Computed properties of Co4PtCu (Pmm2)

This crystal was built from Co4PtNi (Pmm2; itself made from Co by substitution) by replacing Ni by Cu.

The DFT code relaxed the cell in PBEsol, with the DFT code's soft PAW datasets, plane waves to 420 eV, Gaussian smearing of 0.1 eV. A copy was also relaxed with the hybrid HSE06, the machine-learned potential SevenNet-0 and r2SCAN.

Computing times, on virtual CPUs of a shared AMD EPYC server
Method | k-points | One run
PBEsol | 14×11×5 | 2.1 min on 1 CPU
r2SCAN | 14×11×5 | 2.3 min on 1 CPU
HSE06 | 11×9×4 | 2.2 min on 8 CPUs
HSE12 | 11×9×4 | 1.8 min on 8 CPUs
SevenNet-0 | n/a | under 1 s on 1 CPU
PBEsol+DMFT (w2dynamics) | 16×12×6 | not given
One run is the wall time to compute the 6-atom cell from scratch, at fixed geometry with those k-points, plus any analysis of its bands, orbitals and charges, which differs between methods. DMFT's k-points and times are for primitive cells, which can have fewer atoms, and one run covers its bands and all the iterations of its loop.

HSE06 tends to make a metal's bands too wide and its moments too large, so a GGA is often nearer to measurement. The density of states is a broadened average over interpolated bands, and can be 20% or more from the value at the Fermi level itself. Bulk Co4PtCu was computed with parallel spins. At its relaxed geometry under PBEsol, the lower of two antiparallel starts ends within 15 meV per magnetic atom, so the true order is left open.

The crystal is orthorhombic (Pmm2). Its primitive cell in extended XYZ format, in Å:
6
Lattice="2.5787 0 0 0 3.4724 0 0 0 7.6834" pbc="T T T"
Co 0 0 7.561
Co 1.289 1.736 4.009
Co 0 0 5.192
Co 1.289 1.736 6.384
Cu 1.289 1.736 1.161
Pt 0 0 2.586

Property | PBEsol | HSE06 | SevenNet-0 | r2SCAN
Formation energy (eV/atom) | 0.020 | n/a | 0.000 | −0.022
Spin moment per atom (μB) | 1.16 | 1.47 | n/a | 1.33
Volume per atom (Å³) | 11.47 | n/a | 11.83 | 11.80
Bulk modulus (GPa) | n/a | n/a | 195 | n/a
Density of states at E_F (states/eV per atom) | 0.96 | 0.27 | n/a | 0.66

It has no band gap in PBEsol, and the states at the Fermi level are mainly Co d. It has none in HSE06 either. Dynamical mean-field theory (PBEsol+DMFT in w2dynamics; U = 7.3 eV and J = 0.88 eV on Co d) describes the paramagnet at 600 K. Such results depend on U and J. The paramagnet is a metal whose quasiparticles are damped, so its mass enhancement is rough. It has a mass enhancement of 2.4 and unscreened d moments of up to 1.0 μB.

At 0 K, SevenNet-0 finds no imaginary vibration in a supercell of 48 atoms.